Relaxed structures: LaAgTi2O6

Biaxial strain was applied to LaAgTi2O6 in the (001) plane. Positive strain is tensile. Indices refer to the conventional cell of the ordered crystal (P4/mmm). The atoms and the rest of the lattice relaxed, so that the only stress is the imposed one.

LaAgTi2O6 (P4/mmm), +1.2% biaxial strain in the (001) plane, relaxed in PBE:
{"group": "P4/mmm", "cell": {"a": 3.939, "c": 7.825}, "sites": [["Ag", "1a", 0, 0, 0], ["La", "1b", 0, 0, 0.5], ["O", "1c", 0.5, 0.5, 0], ["O", "1d", 0.5, 0.5, 0.5], ["O", "4i", 0, 0.5, 0.2709], ["Ti", "2h", 0.5, 0.5, 0.2427]]}

LaAgTi2O6 (P4/mmm), +2.4% biaxial strain in the (001) plane, relaxed in PBE:
{"group": "P4/mmm", "cell": {"a": 3.985, "c": 7.755}, "sites": [["Ag", "1a", 0, 0, 0], ["La", "1b", 0, 0, 0.5], ["O", "1c", 0.5, 0.5, 0], ["O", "1d", 0.5, 0.5, 0.5], ["O", "4i", 0, 0.5, 0.2714], ["Ti", "2h", 0.5, 0.5, 0.244]]}

LaAgTi2O6 (P4/mmm), +3.6% biaxial strain in the (001) plane, relaxed in PBE:
{"group": "P4/mmm", "cell": {"a": 4.032, "c": 7.693}, "sites": [["Ag", "1a", 0, 0, 0], ["La", "1b", 0, 0, 0.5], ["O", "1c", 0.5, 0.5, 0], ["O", "1d", 0.5, 0.5, 0.5], ["O", "4i", 0, 0.5, 0.272], ["Ti", "2h", 0.5, 0.5, 0.2451]]}

LaAgTi2O6 (P4/mmm), +3.6% biaxial strain in the (001) plane, other dimensions held, relaxed in PBE:
{"group": "P4/mmm", "cell": {"a": 4.032, "c": 7.904}, "sites": [["Ag", "1a", 0, 0, 0], ["La", "1b", 0, 0, 0.5], ["O", "1c", 0.5, 0.5, 0], ["O", "1d", 0.5, 0.5, 0.5], ["O", "4i", 0, 0.5, 0.2725], ["Ti", "2h", 0.5, 0.5, 0.2443]]}
